Crystal record: PdNi2InSb (P3m1)

The starting structure is that of Ni3InSb (P-6m2), with 1/3 of the Ni replaced by Pd in one ordered arrangement.

Structure relaxed by r2SCAN in our DFT code. Also run on that structure: the hybrid HSE06 (our DFT code). Relaxed separately: PBEsol (our DFT code) and the machine-learned potential PET-OMat-S.

Computing times, on virtual CPUs of a shared AMD EPYC server
Method | k-points | One run
r2SCAN (our DFT code) | 11×11×7 | 88 s on 1 CPU
r2SCAN (VASP) | 11×11×7 | not given
PBEsol (our DFT code) | 11×11×7 | 57 s on 1 CPU
v2-sregTM (VASP) | 11×11×7 | not given
r2SCAN+rVV10 (our DFT code) | 11×11×7 | 53 s on 1 CPU
HSE06 (our DFT code) | 10×10×7 | 1.9 min on 8 CPUs
HSE12s (our DFT code) | 10×10×7 | 1.8 min on 8 CPUs
PET-OMat-S | n/a | under 1 s on 1 CPU
PBEsol+DMFT (w2dynamics) | 10×10×6 | not given
One run is the wall time to compute the 5-atom cell from scratch, at fixed geometry with those k-points, plus any analysis of its bands, orbitals and charges, which differs between methods. DMFT's k-points and times are for primitive cells, which can have fewer atoms, and one run covers its bands and all the iterations of its loop.

The properties listed below are for a state with no moment on Ni. HSE06 tends to make a metal's bands too wide and its moments too large, so a GGA is often nearer to measurement. The density of states is a broadened average over interpolated bands, and can be 20% or more from the value at the Fermi level itself.

Property | Method and value
Formation energy (eV/atom) | r2SCAN gives −0.247, PBEsol gives −0.270, PET-OMat-S gives −0.244
Volume per atom (Å³) | r2SCAN gives 16.36, PBEsol gives 16.10, PET-OMat-S gives 16.86
Bulk modulus (GPa) | PBEsol gives 141, PET-OMat-S gives 119
Density of states at E_F (states/eV per atom) | r2SCAN gives 0.52, HSE06 gives 0.40, PBEsol gives 0.53
Shear modulus (GPa) | PBEsol gives 50, PET-OMat-S gives 42
Debye temperature from elasticity (K) | PBEsol gives 304, PET-OMat-S gives 280
Highest phonon at Γ (cm⁻¹) | PBEsol gives 275, PET-OMat-S gives 259

It has no band gap in r2SCAN. It has none in HSE06 or HSE12s either. Dynamical mean-field theory (PBEsol+DMFT in w2dynamics; U = 8.5 eV and J = 0.93 eV on Ni d; U = 5.1 eV and J = 0.7 eV on Pd d; a static U of 2 eV on Sb p) describes the paramagnet at 600 K. Such results depend on U and J, and some true Mott insulators stay metals. The paramagnet is a Fermi liquid. It has a mass enhancement of 1.3 and no large unscreened d moment.

At 0 K, PBEsol finds no imaginary vibration at the zone centre.

{"space_group": "P3m1 (No. 156)", "abc_angstrom": [4.2, 4.2, 5.354], "angles": [90, 90, 120], "sites": [["Ni", "1b", 0.3333, 0.6667, 0.7325], ["Ni", "1a", 0, 0, 0.4996], ["Pd", "1b", 0.3333, 0.6667, 0.2392], ["In", "1a", 0, 0, 0.9933], ["Sb", "1c", 0.6667, 0.3333, 0.5353]]}